Relaxed structures: Ti2Ta2CoAl7

Biaxial strain was applied to Ti2Ta2CoAl7 in the (001) plane. Positive strain is tensile. Indices refer to the conventional cell of the ordered crystal (Imm2). On the tetragonal axes of the simpler crystal in which Al and Co aren't told apart, (001) is of the type {001}. The atoms and the rest of the lattice relaxed, so that the only stress is the imposed one.

Ti2Ta2CoAl7 (Imm2), -0.5% biaxial strain in the (001) plane, spin-polarized, relaxed in PBEsol (VASP):
{"group": "Imm2", "cell": {"a": 3.887, "b": 3.893, "c": 23.829}, "sites": [["Al", "2a", 0, 0, 0.0008], ["Al", "2a", 0, 0, 0.16], ["Al", "2a", 0, 0, 0.3401], ["Al", "2b", 0, 0.5, 0.2504], ["Al", "2b", 0, 0.5, 0.4234], ["Al", "2b", 0, 0.5, 0.5768], ["Al", "2b", 0, 0.5, 0.7503], ["Co", "2a", 0, 0, 0.4951], ["Ta", "2a", 0, 0, 0.6693], ["Ta", "2a", 0, 0, 0.8323], ["Ti", "2b", 0, 0.5, 0.0776], ["Ti", "2b", 0, 0.5, 0.9239]]}

Ti2Ta2CoAl7 (Imm2), -1% biaxial strain in the (001) plane, spin-polarized, relaxed in PBEsol (VASP):
{"group": "Imm2", "cell": {"a": 3.867, "b": 3.874, "c": 23.927}, "sites": [["Al", "2a", 0, 0, 0.0009], ["Al", "2a", 0, 0, 0.16], ["Al", "2a", 0, 0, 0.34], ["Al", "2b", 0, 0.5, 0.2504], ["Al", "2b", 0, 0.5, 0.4233], ["Al", "2b", 0, 0.5, 0.5768], ["Al", "2b", 0, 0.5, 0.7503], ["Co", "2a", 0, 0, 0.4951], ["Ta", "2a", 0, 0, 0.6694], ["Ta", "2a", 0, 0, 0.8322], ["Ti", "2b", 0, 0.5, 0.0777], ["Ti", "2b", 0, 0.5, 0.9238]]}

Ti2Ta2CoAl7 (Imm2), -1.5% biaxial strain in the (001) plane, spin-polarized, relaxed in PBEsol (VASP):
{"group": "Imm2", "cell": {"a": 3.848, "b": 3.854, "c": 24.025}, "sites": [["Al", "2a", 0, 0, 0.0009], ["Al", "2a", 0, 0, 0.16], ["Al", "2a", 0, 0, 0.34], ["Al", "2b", 0, 0.5, 0.2505], ["Al", "2b", 0, 0.5, 0.4233], ["Al", "2b", 0, 0.5, 0.5769], ["Al", "2b", 0, 0.5, 0.7503], ["Co", "2a", 0, 0, 0.495], ["Ta", "2a", 0, 0, 0.6696], ["Ta", "2a", 0, 0, 0.8322], ["Ti", "2b", 0, 0.5, 0.0778], ["Ti", "2b", 0, 0.5, 0.9237]]}

Ti2Ta2CoAl7 (Imm2), -1.5% biaxial strain in the (001) plane, other dimensions held, spin-polarized, relaxed in PBEsol (VASP):
{"group": "Imm2", "cell": {"a": 3.848, "b": 3.854, "c": 23.729}, "sites": [["Al", "2a", 0, 0, 0.0008], ["Al", "2a", 0, 0, 0.1601], ["Al", "2a", 0, 0, 0.3399], ["Al", "2b", 0, 0.5, 0.2504], ["Al", "2b", 0, 0.5, 0.4234], ["Al", "2b", 0, 0.5, 0.5768], ["Al", "2b", 0, 0.5, 0.7503], ["Co", "2a", 0, 0, 0.4954], ["Ta", "2a", 0, 0, 0.6693], ["Ta", "2a", 0, 0, 0.8324], ["Ti", "2b", 0, 0.5, 0.0776], ["Ti", "2b", 0, 0.5, 0.9238]]}
